Relaxed structures: AlInGaPSb2

In AlInGaPSb2, one Ga atom in 4 was replaced by Si, Ni or Pb. All runs used one cell of 24 atoms, in which the atoms and the lattice relaxed.

AlInGaPSb2 (P21), relaxed in r2SCAN:
{"group": "P2_1", "cell": {"a": 6.071, "b": 6.062, "c": 9.546, "beta": 108.53}, "sites": [["Al", "2a", 0.4291, 0.5, 0.3583], ["Ga", "2a", 0.2525, 0, 0.005], ["In", "2a", 0.0766, 0.5, 0.6531], ["P", "2a", 0.2712, 0.25, 0.5], ["Sb", "2a", 0.0951, 0.7319, 0.1695], ["Sb", "2a", 0.4258, 0.7682, 0.8306]]}

AlInGaPSb2 (P21), relaxed in PBEsol:
{"group": "P2_1", "cell": {"a": 6.045, "b": 6.041, "c": 9.504, "beta": 108.54}, "sites": [["Al", "2a", 0.4295, 0.5, 0.3591], ["Ga", "2a", 0.2527, 0, 0.0054], ["In", "2a", 0.0767, 0.5, 0.6532], ["P", "2a", 0.2694, 0.2499, 0.5], ["Sb", "2a", 0.0951, 0.7315, 0.1696], ["Sb", "2a", 0.4258, 0.7686, 0.8305]]}

Si substituting for Ga in AlInGaPSb2 (P21), 1 in 4, relaxed in r2SCAN:
24
Lattice="0.0021 -8.6116 0.0097 0.0054 -0.0097 8.6149 -9.0306 2.1575 -2.1618" pbc="T T T"
Sb -7.508 -6.493 -0.111
Sb -1.54 -6.332 0.03
Al -3.24 -4.305 0.012
Sb -1.5 -2.268 -0.021
In -3.137 0.005 0.005
Sb -7.529 -2.103 0.115
P -4.538 -4.206 2.036
In -5.876 -6.476 2.168
Ga -0.004 -6.46 2.166
Al -5.797 -2.14 2.153
Si -0.038 -2.145 2.159
P -4.508 -0.105 2.238
Sb -7.484 -2.201 4.188
Sb -1.55 -6.577 4.295
In -3.171 -4.311 4.29
Sb -1.504 -2.045 4.336
Ga -8.927 0.001 4.303
Al -3.23 -0.006 4.288
Sb -7.475 -6.414 4.442
P -4.489 0.066 6.361
Al -5.766 -6.485 6.463
Ga -0.042 -6.466 6.467
In -5.88 -2.154 6.457
P -4.515 -4.403 6.572

Si substituting for Ga in AlInGaPSb2 (P21), 1 in 4, relaxed in PBEsol:
24
Lattice="0.0041 -8.5774 0.0049 0.0062 -0.0049 8.5789 -8.9955 2.1498 -2.1525" pbc="T T T"
Sb -7.474 -6.464 -0.116
Sb -1.534 -6.301 0.026
Al -3.234 -4.285 0.008
Sb -1.493 -2.258 -0.022
In -3.121 0.008 0.004
Sb -7.5 -2.094 0.115
P -4.524 -4.198 2.03
Al -5.767 -2.13 2.141
Si -0.037 -2.134 2.149
In -5.855 -6.452 2.158
Ga -0.005 -6.434 2.156
P -4.491 -0.095 2.218
Sb -7.452 -2.191 4.167
Sb -1.547 -6.548 4.276
In -3.16 -4.29 4.264
Sb -1.497 -2.033 4.318
Ga -8.884 0.006 4.285
Al -3.225 -0.005 4.268
Sb -7.441 -6.38 4.426
P -4.468 0.059 6.341
Al -5.725 -6.456 6.433
Ga -0.043 -6.437 6.437
In -5.858 -2.142 6.429
P -4.494 -4.371 6.533

Ni substituting for Ga in AlInGaPSb2 (P21), 1 in 4, spin-polarized, relaxed in r2SCAN:
24
Lattice="-0.0088 -8.4726 0.0085 -0.0082 -0.0085 8.5249 -9.067 2.1113 -2.125" pbc="T T T"
Sb -7.611 -6.515 -0.126
Sb -1.534 -6.242 0.047
Ga -9.007 -4.239 0.013
Al -3.242 -4.217 0.01
In -3.127 -0.043 0.011
Sb -1.428 -2.262 0.08
Sb -7.633 -1.948 0.133
P -4.551 -4.143 2.035
In -5.943 -6.361 2.108
Al -5.849 -2.111 2.11
Ni -0.081 -2.091 2.145
P -4.534 -0.098 2.223
Sb -7.543 -2.161 4.15
Sb -1.544 -6.483 4.228
Sb -1.448 -2.007 4.199
In -3.167 -4.216 4.268
Ga -9.053 -0.017 4.274
Al -3.247 -0.038 4.264
Sb -7.538 -6.347 4.392
P -4.527 0.059 6.312
Al -5.827 -6.375 6.427
Ga -0.065 -6.365 6.4
In -5.961 -2.126 6.436
P -4.547 -4.325 6.503

Ni substituting for Ga in AlInGaPSb2 (P21), 1 in 4, spin-polarized, relaxed in PBEsol (doubtful):
24
Lattice="0.0268 -8.3744 0.007 0.0224 -0.007 8.3859 -9.1887 2.1246 -2.1227" pbc="T T T"
Sb -7.702 -6.46 -0.143
Ga -9.035 -4.16 -0.03
Al -3.279 -4.135 -0.009
In -3.174 -0.03 -0.025
Sb -1.522 -6.136 0.064
Sb -1.452 -2.207 0.143
Sb -7.693 -1.876 0.146
P -4.57 -4.098 2.013
In -5.984 -6.27 2.051
Al -5.859 -2.082 2.051
Ni -0.016 -2.122 2.088
P -4.581 -0.057 2.159
Sb -7.624 -2.069 4.049
Sb -1.432 -1.932 4.036
Sb -1.499 -6.406 4.145
In -3.143 -4.148 4.181
Al -3.292 -0.028 4.177
Sb -7.615 -6.255 4.315
P -4.573 0.084 6.199
Al -5.842 -6.277 6.307
Ga -0.006 -6.288 6.3
In -5.995 -2.087 6.313
Ga -0.036 -2.105 6.282
P -4.558 -4.245 6.363

Pb substituting for Ga in AlInGaPSb2 (P21), 1 in 4, relaxed in r2SCAN:
24
Lattice="0.0071 -8.6671 0.0014 0.011 -0.0014 8.6854 -9.136 2.1747 -2.1834" pbc="T T T"
Sb -1.713 -2.272 -0.358
Sb -7.507 -6.455 -0.083
Al -3.296 -4.372 -0.062
Sb -1.51 -6.363 0.037
Ga -9.047 -4.325 -0.004
In -3.206 0.067 -0.048
Sb -7.456 -2.221 0.125
P -4.482 -4.234 2.076
In -5.879 -6.485 2.184
Al -5.778 -2.181 2.181
Pb -0.248 -2.199 2.18
P -4.517 -0.094 2.265
Sb -7.526 -2.22 4.207
Sb -1.507 -6.627 4.305
Ga -8.948 0.006 4.319
Sb -7.559 -6.427 4.431
In -3.17 -4.389 4.37
Al -3.301 0.054 4.383
Sb -1.716 -2.043 4.701
P -4.621 0.151 6.412
Al -5.902 -6.484 6.501
Ga -0.031 -6.492 6.508
In -5.901 -2.174 6.49
P -4.593 -4.478 6.577

Pb substituting for Ga in AlInGaPSb2 (P21), 1 in 4, relaxed in PBEsol:
24
Lattice="0.0077 -8.6277 -0.003 0.0121 0.003 8.6386 -9.0882 2.1644 -2.1717" pbc="T T T"
Sb -7.502 -6.471 -0.072
Al -3.276 -4.353 -0.071
In -3.177 0.074 -0.058
Sb -1.489 -6.328 0.043
Ga -8.972 -4.303 -0.006
Sb -7.44 -2.169 0.124
P -4.451 -4.215 2.057
In -5.83 -6.455 2.152
Al -5.735 -2.165 2.151
Pb -0.345 -2.198 2.177
P -4.478 -0.088 2.238
Sb -7.458 -2.23 4.181
Sb -1.497 -6.593 4.266
Ga -8.823 0.007 4.287
Sb -7.497 -6.369 4.394
In -3.169 -4.376 4.351
Al -3.287 0.06 4.359
Sb -1.726 -2.039 4.752
P -4.599 0.152 6.384
Al -5.884 -6.458 6.482
Ga -0.042 -6.455 6.465
P -4.585 -4.453 6.546
In -5.861 -2.156 6.468
Sb -1.689 -2.257 8.217
